Relaxed structures: CrBr2

In CrBr2, every Cr atom was replaced by Mn, Fe, Ni or Sr. Each began in the structure of CrBr2, and the atoms and the lattice relaxed within its symmetry.

CrBr2 (P42/mnm), spin-polarized, relaxed in rev-vdW-DF2 (VASP):
{"group": "P4_2/mnm", "cell": {"a": 6.354, "c": 3.803}, "sites": [["Br", "4f", 0.1935, 0.8065, 0.5], ["Cr", "2a", 0, 0, 0]]}

MnBr2 (P42/mnm), spin-polarized, not the ground state, relaxed in rev-vdW-DF2 (VASP):
{"group": "P4_2/mnm", "cell": {"a": 6.38, "c": 3.925}, "sites": [["Br", "4f", 0.1969, 0.8031, 0.5], ["Mn", "2a", 0, 0, 0]]}

FeBr2 (P42/mnm), spin-polarized, not the ground state, unstable to distortion according to a learned potential, relaxed in rev-vdW-DF2 (VASP):
{"group": "P4_2/mnm", "cell": {"a": 6.216, "c": 3.773}, "sites": [["Br", "4f", 0.1996, 0.8004, 0.5], ["Fe", "2a", 0, 0, 0]]}

NiBr2 (P42/mnm), relaxed in rev-vdW-DF2 (VASP) (doubtful):
{"group": "P4_2/mnm", "cell": {"a": 5.996, "c": 3.641}, "sites": [["Br", "4f", 0.1906, 0.8094, 0.5], ["Ni", "2a", 0, 0, 0]]}

SrBr2 (P42/mnm), relaxed in rev-vdW-DF2 (VASP):
{"group": "P4_2/mnm", "cell": {"a": 7.074, "c": 4.653}, "sites": [["Br", "4f", 0.1967, 0.8033, 0.5], ["Sr", "2a", 0, 0, 0]]}

NiBr2 (P42/mnm), held on the lattice of CrBr2, relaxed in rev-vdW-DF2 (VASP):
{"group": "P4_2/mnm", "cell": {"a": 6.36, "c": 3.799}, "sites": [["Br", "4f", 0.1752, 0.8248, 0.5], ["Ni", "2a", 0, 0, 0]]}
